Monoclinic CsKCd2OSe2 from first principles

This crystal was modelled from Cs2Cd2OSe2 (C2/m) by replacing 50% of the Cs by K in an ordered pattern.

Structure relaxed by HSE06 in our DFT code. Relaxed separately: r2SCAN (our DFT code) and the machine-learned potential MACE-MPA-0.

Computing times, on virtual CPUs of a shared AMD EPYC server
Method | k-points | One run
HSE06 (our DFT code) | 6×6×4 | 79 s on 4 CPUs
r2SCAN (our DFT code) | 6×6×4 | 1.7 min on 1 CPU
r2SCAN+D3(BJ) (our DFT code) | 6×6×4 | 66 s on 1 CPU
DD-PBE0 (our DFT code) | 4×4×2 | 2 min on 1 CPU
MACE-MPA-0 | n/a | under 1 s on 1 CPU
One run is the wall time to compute the 7-atom cell from scratch, at fixed geometry with those k-points, plus any analysis of its bands, orbitals and charges, which differs between methods. One run of DD-PBE0 (our DFT code) leaves out the run for its permittivity.

data_CsKCd2OSe2
_symmetry_space_group_name_H-M 'Cm'
_symmetry_Int_Tables_number 8
_cell_length_a 13.278
_cell_length_b 4.326
_cell_length_c 8.072
_cell_angle_alpha 90
_cell_angle_beta 120.97
_cell_angle_gamma 90
loop_
_atom_site_label
_atom_site_fract_x
_atom_site_fract_y
_atom_site_fract_z
O1 0.9959 0 0.9748
Se1 0.1947 0 0.7414
Se2 0.8067 0 0.2563
Cd1 0.1768 0 0.0686
Cd2 0.8232 0 0.9253
K1 0.4518 0 0.7255
Cs1 0.5509 0 0.3082

Cd has 1 O at 2.11 to 2.12 and 3 Se at 2.68 to 2.79 Å.

Property | HSE06 | r2SCAN | MACE-MPA-0
Band gap (eV) | 2.41 | 1.94 | n/a
Formation energy (eV/atom) | −1.084 | −1.181 | −1.053
Volume per atom (Å³) | 28.39 | 27.88 | 29.31
Bulk modulus (GPa) | n/a | n/a | 16
Harmonic-mean electron mass (m_e) | n/a | 0.240 | n/a

In HSE06 the gap is direct. All-electron LDA in the program FLEUR disagrees on the band gap, giving 1.21 eV. LDA in the program VASP disagrees on the volume per atom, giving 25.65 Å³. OFR2 in the program VASP has no result, as it failed a test of convergence.

At 0 K, HSE06 finds no imaginary vibration at the zone centre. Its HSE06 energy of mixing from Cs2Cd2OSe2 and K2Cd2OSe2 in the C2/m structure is +7 meV/atom.